Relaxed structures: In3Ag2Co2Sb3

Hydrostatic pressure was applied to In3Ag2Co2Sb3. The atoms and the lattice relaxed at each pressure.

In3Ag2Co2Sb3 (P3m1), relaxed in AM05 (VASP):
{"group": "P3m1", "cell": {"a": 4.175, "c": 13.691}, "sites": [["Ag", "1a", 0, 0, 0.8433], ["Ag", "1c", "2/3", "1/3", 0.3491], ["Co", "1a", 0, 0, 0.651], ["Co", "1c", "2/3", "1/3", 0.1496], ["In", "1a", 0, 0, 0.4511], ["In", "1c", "2/3", "1/3", 0.5746], ["In", "1c", "2/3", "1/3", 0.9469], ["Sb", "1a", 0, 0, 0.0846], ["Sb", "1b", "1/3", "2/3", 0.2345], ["Sb", "1b", "1/3", "2/3", 0.7152]]}

In3Ag2Co2Sb3 (P3m1), relaxed in OFR2 (VASP):
{"group": "P3m1", "cell": {"a": 4.176, "c": 13.751}, "sites": [["Ag", "1a", 0, 0, 0.8433], ["Ag", "1c", "2/3", "1/3", 0.3501], ["Co", "1a", 0, 0, 0.6506], ["Co", "1c", "2/3", "1/3", 0.1498], ["In", "1a", 0, 0, 0.4519], ["In", "1c", "2/3", "1/3", 0.5743], ["In", "1c", "2/3", "1/3", 0.9469], ["Sb", "1a", 0, 0, 0.0839], ["Sb", "1b", "1/3", "2/3", 0.2344], ["Sb", "1b", "1/3", "2/3", 0.7147]]}

In3Ag2Co2Sb3 (P3m1), relaxed in HSE12s (our DFT code):
{"group": "P3m1", "cell": {"a": 4.16, "c": 14.257}, "sites": [["Ag", "1a", 0, 0, 0.8392], ["Ag", "1c", "2/3", "1/3", 0.3508], ["Co", "1a", 0, 0, 0.6488], ["Co", "1c", "2/3", "1/3", 0.1515], ["In", "1a", 0, 0, 0.4559], ["In", "1c", "2/3", "1/3", 0.5754], ["In", "1c", "2/3", "1/3", 0.9492], ["Sb", "1a", 0, 0, 0.0835], ["Sb", "1b", "1/3", "2/3", 0.2331], ["Sb", "1b", "1/3", "2/3", 0.7125]]}

In3Ag2Co2Sb3 (P3m1), relaxed in vdW-DF2 (SIESTA):
{"group": "P3m1", "cell": {"a": 4.376, "c": 15.636}, "sites": [["Ag", "1a", 0, 0, 0.8431], ["Ag", "1c", "2/3", "1/3", 0.3436], ["Co", "1a", 0, 0, 0.663], ["Co", "1c", "2/3", "1/3", 0.1452], ["In", "1a", 0, 0, 0.4482], ["In", "1c", "2/3", "1/3", 0.5794], ["In", "1c", "2/3", "1/3", 0.9477], ["Sb", "1a", 0, 0, 0.0866], ["Sb", "1b", "1/3", "2/3", 0.2284], ["Sb", "1b", "1/3", "2/3", 0.7148]]}

In3Ag2Co2Sb3 (P3m1), at 2 GPa, relaxed in r2SCAN (our DFT code):
{"group": "P3m1", "cell": {"a": 4.173, "c": 13.765}, "sites": [["Ag", "1a", 0, 0, 0.8435], ["Ag", "1c", "2/3", "1/3", 0.3505], ["Co", "1a", 0, 0, 0.6505], ["Co", "1c", "2/3", "1/3", 0.1496], ["In", "1a", 0, 0, 0.4524], ["In", "1c", "2/3", "1/3", 0.5744], ["In", "1c", "2/3", "1/3", 0.9474], ["Sb", "1a", 0, 0, 0.0836], ["Sb", "1b", "1/3", "2/3", 0.234], ["Sb", "1b", "1/3", "2/3", 0.7139]]}

In3Ag2Co2Sb3 (P3m1), at 2 GPa, relaxed in PBEsol (our DFT code):
{"group": "P3m1", "cell": {"a": 4.153, "c": 13.532}, "sites": [["Ag", "1a", 0, 0, 0.8445], ["Ag", "1c", "2/3", "1/3", 0.3495], ["Co", "1a", 0, 0, 0.6511], ["Co", "1c", "2/3", "1/3", 0.1492], ["In", "1a", 0, 0, 0.4507], ["In", "1c", "2/3", "1/3", 0.5741], ["In", "1c", "2/3", "1/3", 0.9458], ["Sb", "1a", 0, 0, 0.083], ["Sb", "1b", "1/3", "2/3", 0.2351], ["Sb", "1b", "1/3", "2/3", 0.717]]}

In3Ag2Co2Sb3 (P3m1), at 2 GPa, relaxed in OFR2 (VASP):
{"group": "P3m1", "cell": {"a": 4.151, "c": 13.601}, "sites": [["Ag", "1a", 0, 0, 0.8441], ["Ag", "1c", "2/3", "1/3", 0.3501], ["Co", "1a", 0, 0, 0.6507], ["Co", "1c", "2/3", "1/3", 0.1494], ["In", "1a", 0, 0, 0.4515], ["In", "1c", "2/3", "1/3", 0.574], ["In", "1c", "2/3", "1/3", 0.9463], ["Sb", "1a", 0, 0, 0.0829], ["Sb", "1b", "1/3", "2/3", 0.235], ["Sb", "1b", "1/3", "2/3", 0.716]]}

In3Ag2Co2Sb3 (P3m1), at 2 GPa, relaxed in r2SCAN+SOC (our DFT code):
{"group": "P3m1", "cell": {"a": 4.173, "c": 13.753}, "sites": [["Ag", "1a", 0, 0, 0.8436], ["Ag", "1c", "2/3", "1/3", 0.3506], ["Co", "1a", 0, 0, 0.6505], ["Co", "1c", "2/3", "1/3", 0.1497], ["In", "1a", 0, 0, 0.4525], ["In", "1c", "2/3", "1/3", 0.5743], ["In", "1c", "2/3", "1/3", 0.9473], ["Sb", "1a", 0, 0, 0.0834], ["Sb", "1b", "1/3", "2/3", 0.2342], ["Sb", "1b", "1/3", "2/3", 0.714]]}

In3Ag2Co2Sb3 (P3m1), at 2 GPa, relaxed in HSE06 (our DFT code):
{"group": "P3m1", "cell": {"a": 4.145, "c": 13.902}, "sites": [["Ag", "1a", 0, 0, 0.842], ["Ag", "1c", "2/3", "1/3", 0.3503], ["Co", "1a", 0, 0, 0.6501], ["Co", "1c", "2/3", "1/3", 0.1495], ["In", "1a", 0, 0, 0.4545], ["In", "1c", "2/3", "1/3", 0.5756], ["In", "1c", "2/3", "1/3", 0.9486], ["Sb", "1a", 0, 0, 0.0836], ["Sb", "1b", "1/3", "2/3", 0.2329], ["Sb", "1b", "1/3", "2/3", 0.7129]]}

In3Ag2Co2Sb3 (P3m1), at 2 GPa, relaxed in HSE12s (our DFT code):
{"group": "P3m1", "cell": {"a": 4.134, "c": 14.044}, "sites": [["Ag", "1a", 0, 0, 0.8406], ["Ag", "1c", "2/3", "1/3", 0.3508], ["Co", "1a", 0, 0, 0.6493], ["Co", "1c", "2/3", "1/3", 0.1509], ["In", "1a", 0, 0, 0.4551], ["In", "1c", "2/3", "1/3", 0.575], ["In", "1c", "2/3", "1/3", 0.9483], ["Sb", "1a", 0, 0, 0.0823], ["Sb", "1b", "1/3", "2/3", 0.2337], ["Sb", "1b", "1/3", "2/3", 0.714]]}

In3Ag2Co2Sb3 (P3m1), at 2 GPa, relaxed in vdW-DF2 (SIESTA):
{"group": "P3m1", "cell": {"a": 4.346, "c": 15.064}, "sites": [["Ag", "1a", 0, 0, 0.8429], ["Ag", "1c", "2/3", "1/3", 0.3479], ["Co", "1a", 0, 0, 0.657], ["Co", "1c", "2/3", "1/3", 0.1469], ["In", "1a", 0, 0, 0.4506], ["In", "1c", "2/3", "1/3", 0.5767], ["In", "1c", "2/3", "1/3", 0.9464], ["Sb", "1a", 0, 0, 0.0853], ["Sb", "1b", "1/3", "2/3", 0.2315], ["Sb", "1b", "1/3", "2/3", 0.7149]]}

In3Ag2Co2Sb3 (P3m1), at 4 GPa, relaxed in r2SCAN (our DFT code):
{"group": "P3m1", "cell": {"a": 4.149, "c": 13.622}, "sites": [["Ag", "1a", 0, 0, 0.8442], ["Ag", "1c", "2/3", "1/3", 0.3505], ["Co", "1a", 0, 0, 0.6507], ["Co", "1c", "2/3", "1/3", 0.1493], ["In", "1a", 0, 0, 0.4521], ["In", "1c", "2/3", "1/3", 0.5741], ["In", "1c", "2/3", "1/3", 0.9468], ["Sb", "1a", 0, 0, 0.0827], ["Sb", "1b", "1/3", "2/3", 0.2346], ["Sb", "1b", "1/3", "2/3", 0.7151]]}

In3Ag2Co2Sb3 (P3m1), at 4 GPa, relaxed in PBEsol (our DFT code):
{"group": "P3m1", "cell": {"a": 4.13, "c": 13.413}, "sites": [["Ag", "1a", 0, 0, 0.845], ["Ag", "1c", "2/3", "1/3", 0.3495], ["Co", "1a", 0, 0, 0.6511], ["Co", "1c", "2/3", "1/3", 0.1489], ["In", "1a", 0, 0, 0.4505], ["In", "1c", "2/3", "1/3", 0.5739], ["In", "1c", "2/3", "1/3", 0.9454], ["Sb", "1a", 0, 0, 0.0822], ["Sb", "1b", "1/3", "2/3", 0.2355], ["Sb", "1b", "1/3", "2/3", 0.718]]}

In3Ag2Co2Sb3 (P3m1), at 4 GPa, relaxed in OFR2 (VASP):
{"group": "P3m1", "cell": {"a": 4.128, "c": 13.473}, "sites": [["Ag", "1a", 0, 0, 0.8446], ["Ag", "1c", "2/3", "1/3", 0.3501], ["Co", "1a", 0, 0, 0.6509], ["Co", "1c", "2/3", "1/3", 0.1491], ["In", "1a", 0, 0, 0.4512], ["In", "1c", "2/3", "1/3", 0.5737], ["In", "1c", "2/3", "1/3", 0.9458], ["Sb", "1a", 0, 0, 0.082], ["Sb", "1b", "1/3", "2/3", 0.2355], ["Sb", "1b", "1/3", "2/3", 0.717]]}

In3Ag2Co2Sb3 (P3m1), at 4 GPa, relaxed in r2SCAN+SOC (our DFT code):
{"group": "P3m1", "cell": {"a": 4.15, "c": 13.608}, "sites": [["Ag", "1a", 0, 0, 0.8443], ["Ag", "1c", "2/3", "1/3", 0.3506], ["Co", "1a", 0, 0, 0.6506], ["Co", "1c", "2/3", "1/3", 0.1493], ["In", "1a", 0, 0, 0.452], ["In", "1c", "2/3", "1/3", 0.574], ["In", "1c", "2/3", "1/3", 0.9467], ["Sb", "1a", 0, 0, 0.0824], ["Sb", "1b", "1/3", "2/3", 0.2347], ["Sb", "1b", "1/3", "2/3", 0.7152]]}

In3Ag2Co2Sb3 (P3m1), at 4 GPa, relaxed in HSE06 (our DFT code):
{"group": "P3m1", "cell": {"a": 4.121, "c": 13.748}, "sites": [["Ag", "1a", 0, 0, 0.8429], ["Ag", "1c", "2/3", "1/3", 0.3503], ["Co", "1a", 0, 0, 0.6504], ["Co", "1c", "2/3", "1/3", 0.149], ["In", "1a", 0, 0, 0.4541], ["In", "1c", "2/3", "1/3", 0.5751], ["In", "1c", "2/3", "1/3", 0.9478], ["Sb", "1a", 0, 0, 0.0826], ["Sb", "1b", "1/3", "2/3", 0.2335], ["Sb", "1b", "1/3", "2/3", 0.7142]]}

In3Ag2Co2Sb3 (P3m1), at 4 GPa, relaxed in HSE12s (our DFT code):
{"group": "P3m1", "cell": {"a": 4.111, "c": 13.866}, "sites": [["Ag", "1a", 0, 0, 0.8418], ["Ag", "1c", "2/3", "1/3", 0.3508], ["Co", "1a", 0, 0, 0.6498], ["Co", "1c", "2/3", "1/3", 0.1501], ["In", "1a", 0, 0, 0.4547], ["In", "1c", "2/3", "1/3", 0.5746], ["In", "1c", "2/3", "1/3", 0.9475], ["Sb", "1a", 0, 0, 0.0814], ["Sb", "1b", "1/3", "2/3", 0.2343], ["Sb", "1b", "1/3", "2/3", 0.715]]}

In3Ag2Co2Sb3 (P3m1), at 4 GPa, relaxed in vdW-DF2 (SIESTA):
{"group": "P3m1", "cell": {"a": 4.316, "c": 14.707}, "sites": [["Ag", "1a", 0, 0, 0.8428], ["Ag", "1c", "2/3", "1/3", 0.3496], ["Co", "1a", 0, 0, 0.6541], ["Co", "1c", "2/3", "1/3", 0.1477], ["In", "1a", 0, 0, 0.4515], ["In", "1c", "2/3", "1/3", 0.5756], ["In", "1c", "2/3", "1/3", 0.9456], ["Sb", "1a", 0, 0, 0.084], ["Sb", "1b", "1/3", "2/3", 0.2331], ["Sb", "1b", "1/3", "2/3", 0.7159]]}

In3Ag2Co2Sb3 (P3m1), at 8 GPa, relaxed in r2SCAN (our DFT code):
{"group": "P3m1", "cell": {"a": 4.107, "c": 13.387}, "sites": [["Ag", "1a", 0, 0, 0.8453], ["Ag", "1c", "2/3", "1/3", 0.3505], ["Co", "1a", 0, 0, 0.6509], ["Co", "1c", "2/3", "1/3", 0.1487], ["In", "1a", 0, 0, 0.4515], ["In", "1c", "2/3", "1/3", 0.5737], ["In", "1c", "2/3", "1/3", 0.9458], ["Sb", "1a", 0, 0, 0.0812], ["Sb", "1b", "1/3", "2/3", 0.2356], ["Sb", "1b", "1/3", "2/3", 0.717]]}

In3Ag2Co2Sb3 (P3m1), at 8 GPa, relaxed in PBEsol (our DFT code):
{"group": "P3m1", "cell": {"a": 4.088, "c": 13.21}, "sites": [["Ag", "1a", 0, 0, 0.8458], ["Ag", "1c", "2/3", "1/3", 0.3495], ["Co", "1a", 0, 0, 0.6512], ["Co", "1c", "2/3", "1/3", 0.1485], ["In", "1a", 0, 0, 0.4501], ["In", "1c", "2/3", "1/3", 0.5734], ["In", "1c", "2/3", "1/3", 0.9448], ["Sb", "1a", 0, 0, 0.0809], ["Sb", "1b", "1/3", "2/3", 0.2362], ["Sb", "1b", "1/3", "2/3", 0.7196]]}

In3Ag2Co2Sb3 (P3m1), at 8 GPa, relaxed in AM05 (VASP):
{"group": "P3m1", "cell": {"a": 4.084, "c": 13.198}, "sites": [["Ag", "1a", 0, 0, 0.8457], ["Ag", "1c", "2/3", "1/3", 0.3492], ["Co", "1a", 0, 0, 0.6512], ["Co", "1c", "2/3", "1/3", 0.1485], ["In", "1a", 0, 0, 0.45], ["In", "1c", "2/3", "1/3", 0.5735], ["In", "1c", "2/3", "1/3", 0.9451], ["Sb", "1a", 0, 0, 0.0812], ["Sb", "1b", "1/3", "2/3", 0.2362], ["Sb", "1b", "1/3", "2/3", 0.7193]]}

In3Ag2Co2Sb3 (P3m1), at 8 GPa, relaxed in OFR2 (VASP):
{"group": "P3m1", "cell": {"a": 4.087, "c": 13.263}, "sites": [["Ag", "1a", 0, 0, 0.8455], ["Ag", "1c", "2/3", "1/3", 0.3501], ["Co", "1a", 0, 0, 0.651], ["Co", "1c", "2/3", "1/3", 0.1486], ["In", "1a", 0, 0, 0.4507], ["In", "1c", "2/3", "1/3", 0.5733], ["In", "1c", "2/3", "1/3", 0.9451], ["Sb", "1a", 0, 0, 0.0807], ["Sb", "1b", "1/3", "2/3", 0.2364], ["Sb", "1b", "1/3", "2/3", 0.7187]]}

In3Ag2Co2Sb3 (P3m1), at 8 GPa, relaxed in r2SCAN+SOC (our DFT code):
{"group": "P3m1", "cell": {"a": 4.108, "c": 13.371}, "sites": [["Ag", "1a", 0, 0, 0.8454], ["Ag", "1c", "2/3", "1/3", 0.3505], ["Co", "1a", 0, 0, 0.6509], ["Co", "1c", "2/3", "1/3", 0.1487], ["In", "1a", 0, 0, 0.4514], ["In", "1c", "2/3", "1/3", 0.5736], ["In", "1c", "2/3", "1/3", 0.9458], ["Sb", "1a", 0, 0, 0.0809], ["Sb", "1b", "1/3", "2/3", 0.2356], ["Sb", "1b", "1/3", "2/3", 0.7172]]}

In3Ag2Co2Sb3 (P3m1), at 8 GPa, relaxed in HSE06 (our DFT code):
{"group": "P3m1", "cell": {"a": 4.08, "c": 13.498}, "sites": [["Ag", "1a", 0, 0, 0.8442], ["Ag", "1c", "2/3", "1/3", 0.3502], ["Co", "1a", 0, 0, 0.6509], ["Co", "1c", "2/3", "1/3", 0.1482], ["In", "1a", 0, 0, 0.4534], ["In", "1c", "2/3", "1/3", 0.5746], ["In", "1c", "2/3", "1/3", 0.9467], ["Sb", "1a", 0, 0, 0.0811], ["Sb", "1b", "1/3", "2/3", 0.2344], ["Sb", "1b", "1/3", "2/3", 0.7164]]}

In3Ag2Co2Sb3 (P3m1), at 8 GPa, relaxed in HSE12s (our DFT code):
{"group": "P3m1", "cell": {"a": 4.068, "c": 13.608}, "sites": [["Ag", "1a", 0, 0, 0.8432], ["Ag", "1c", "2/3", "1/3", 0.3507], ["Co", "1a", 0, 0, 0.6504], ["Co", "1c", "2/3", "1/3", 0.1491], ["In", "1a", 0, 0, 0.454], ["In", "1c", "2/3", "1/3", 0.5742], ["In", "1c", "2/3", "1/3", 0.9466], ["Sb", "1a", 0, 0, 0.0801], ["Sb", "1b", "1/3", "2/3", 0.2349], ["Sb", "1b", "1/3", "2/3", 0.7169]]}

In3Ag2Co2Sb3 (P3m1), at 8 GPa, relaxed in vdW-DF2 (SIESTA):
{"group": "P3m1", "cell": {"a": 4.261, "c": 14.248}, "sites": [["Ag", "1a", 0, 0, 0.8435], ["Ag", "1c", "2/3", "1/3", 0.3505], ["Co", "1a", 0, 0, 0.652], ["Co", "1c", "2/3", "1/3", 0.1483], ["In", "1a", 0, 0, 0.4516], ["In", "1c", "2/3", "1/3", 0.5746], ["In", "1c", "2/3", "1/3", 0.945], ["Sb", "1a", 0, 0, 0.0823], ["Sb", "1b", "1/3", "2/3", 0.2347], ["Sb", "1b", "1/3", "2/3", 0.7176]]}
